Crystal record: RuMn3Ag2 (Pm)

This crystal was built from RhCo3Ag2 (Amm2; itself made from Co by substitution) by replacing Co by Mn, then replacing Rh by Ru.

Method
Structure relaxed by PBEsol in our DFT code. Also run on that structure: GAM (VASP).

Computing times, on virtual CPUs of a shared AMD EPYC server
Method | k-points | One run
PBEsol (our DFT code) | 8×9×9 | 3.9 min on 1 CPU
GAM (VASP) | 8×9×9 | not given
PBEsol+DMFT (w2dynamics) | 8×8×8 | not given
One run is the wall time to compute the 6-atom cell from scratch, at fixed geometry with those k-points, plus any analysis of its bands, orbitals and charges, which differs between methods. DMFT's k-points and times are for primitive cells, which can have fewer atoms, and one run covers its bands and all the iterations of its loop.

The formation energy's elemental references include antiferromagnetic fcc Mn. GAM is a nonseparable gradient functional of the Minnesota family, made for molecules, including those with transition metals. The density of states is a broadened average over interpolated bands, and can be 20% or more from the value at the Fermi level itself. Bulk RuMn3Ag2 was computed with one antiparallel order, which can lower its symmetry. At its relaxed geometry under PBEsol, the parallel order ends about 140 meV per magnetic atom higher, and no other order was tried.

Structure
The crystal is monoclinic (Pm). Its primitive cell in JSON:
{"lattice_angstrom": [[4.4974, 0.0, 0.0], [0.0, 4.0758, 2.471], [0.0, -3.9703, 2.2913]], "species": ["Mn", "Mn", "Mn", "Ru", "Ag", "Ag"], "fractional": [[0.0, 0.999, 0.3541], [0.0, 0.3305, 0.0161], [0.5, 0.9885, 0.9668], [0.0, 0.6966, 0.7155], [0.5, 0.323, 0.6378], [0.5, 0.6624, 0.3096]]}

Properties
Method | Formation energy (eV/atom) | Spin moment per atom (μB) | Volume per atom (Å³) | Density of states at E_F (states/eV per atom)
PBEsol | 0.394 | 0.55 | 14.35 | 1.05
GAM | n/a | 0.66 | n/a | 0.74

It has no band gap in PBEsol, and the states at the Fermi level are mainly Mn d and Ru d. r2SCAN in our DFT code has no result, as its electronic state failed the program's own checks. The hybrid HISS in our DFT code has no result, as its electronic state failed the program's own checks. Dynamical mean-field theory (PBEsol+DMFT in w2dynamics; U = 6 eV and J = 0.76 eV on Mn d; U = 4.7 eV and J = 0.62 eV on Ru d) describes the paramagnet at 600 K. Such results depend on U and J. The paramagnet is a bad metal, in which d electrons of Mn scatter too strongly to form quasiparticles, so it has no mass enhancement. It has unscreened d moments of up to 3.6 μB.

Stability
The machine-learned potential PET-OMat-S relaxes the crystal into a higher symmetry, or very nearly so. In PBEsol it is unstable against its elements.